Cs2TaOBrCl4 (I4mm)

This crystal was modelled from Cs2TaOCl5 (I4mm) by replacing 20% of the Cl by Br in an ordered pattern.

How was it computed?
Structure relaxed by r2SCAN in our DFT code. Also run on that structure: the hybrid HSE06 (VASP). Relaxed separately: PBEsol (our DFT code).

Computing times, on virtual CPUs of a shared AMD EPYC server
Method | k-points | One run
r2SCAN (our DFT code) | 5×5×5 | 60 s on 1 CPU
PBEsol (our DFT code) | 5×5×5 | 27 s on 1 CPU
r2SCAN (our DFT code, second run) | 5×5×5 | 39 s on 1 CPU
HSE06 (VASP) | 3×3×3 | not given
RS-DDH (our DFT code) | 3×3×3 | 72 s on 1 CPU
One run is the wall time to compute the 9-atom cell from scratch, at fixed geometry with those k-points, plus any analysis of its bands, orbitals and charges, which differs between methods. One run of RS-DDH (our DFT code) leaves out the run for its permittivity.

The formation energy's elemental references include the Br2 molecule.

What does the calculation predict?
Property | r2SCAN | HSE06 | PBEsol
Band gap (eV) | 2.64 | 3.50 | 2.24
Formation energy (eV/atom) | −2.140 | n/a | −1.931
Volume per atom (Å³) | 31.73 | n/a | 30.44
Harmonic-mean electron mass (m_e) | 1.912 | n/a | 1.636
Harmonic-mean hole mass (m_e) | 1.40 | n/a | 1.22
Long-wavelength refractive index | 1.66 | n/a | 1.74

In r2SCAN the gap is indirect; the valence edge is mainly Br p; the conduction edge is mainly Ta d. The hybrid RS-DDH in our DFT code disagrees on the band gap, giving 5.10 eV. Local-orbital LDA in the program SIESTA disagrees on the volume per atom, giving 26.99 Å³.

What is known of its stability?
At 0 K, r2SCAN finds a vibration that is very soft or unstable.

Where are the atoms?
data_Cs2TaOBrCl4
_symmetry_space_group_name_H-M 'I4mm'
_symmetry_Int_Tables_number 107
_cell_length_a 7.241
_cell_length_b 7.241
_cell_length_c 10.892
_cell_angle_alpha 90
_cell_angle_beta 90
_cell_angle_gamma 90
loop_
_atom_site_label
_atom_site_fract_x
_atom_site_fract_y
_atom_site_fract_z
O1 0 0 0.0679
Br1 0 0 0.4886
Cl1 0.234 0.234 0.2496
Cs1 0 0.5 0.4993
Ta1 0 0 0.2271

Ta has 1 Br at 2.85, 4 Cl at 2.41 and 1 O at 1.73 Å.